Relaxed structures: KSnAs

In KSnAs, every K atom was replaced by Rb or Cs. Each began in the structure of KSnAs, and the atoms and the lattice relaxed within its symmetry.

KSnAs (P63mc), relaxed in PBEsol+D3(BJ) (GPAW):
{"group": "P6_3mc", "cell": {"a": 4.039, "c": 12.384}, "sites": [["As", "2b", "1/3", "2/3", 0.6715], ["K", "2b", "1/3", "2/3", 0.9941], ["Sn", "2a", 0, 0, 0.2795]]}

RbSnAs (P63mc), relaxed in LDA (CP2K):
{"group": "P6_3mc", "cell": {"a": 4.1, "c": 12.926}, "sites": [["As", "2b", "1/3", "2/3", 0.6751], ["Rb", "2b", "1/3", "2/3", 0.9947], ["Sn", "2a", 0, 0, 0.2753]]}

CsSnAs (P63mc), relaxed in PBEsol+D3(BJ) (GPAW):
{"group": "P6_3mc", "cell": {"a": 4.127, "c": 13.465}, "sites": [["As", "2b", "1/3", "2/3", 0.6774], ["Cs", "2b", "1/3", "2/3", 0.9939], ["Sn", "2a", 0, 0, 0.2738]]}

CsSnAs (P63mc), relaxed in LDA (CP2K):
{"group": "P6_3mc", "cell": {"a": 4.164, "c": 13.399}, "sites": [["As", "2b", "1/3", "2/3", 0.6778], ["Cs", "2b", "1/3", "2/3", 0.9947], ["Sn", "2a", 0, 0, 0.2726]]}

RbSnAs (P63mc), held on the lattice of KSnAs, relaxed in PBEsol (VASP):
{"group": "P6_3mc", "cell": {"a": 4.105, "c": 12.73}, "sites": [["As", "2b", "1/3", "2/3", 0.6743], ["Rb", "2b", "1/3", "2/3", 0.9938], ["Sn", "2a", 0, 0, 0.277]]}

RbSnAs (P63mc), held on the lattice of KSnAs, relaxed in LDA (CP2K):
{"group": "P6_3mc", "cell": {"a": 4.057, "c": 12.373}, "sites": [["As", "2b", "1/3", "2/3", 0.6739], ["Rb", "2b", "1/3", "2/3", 0.9934], ["Sn", "2a", 0, 0, 0.2778]]}
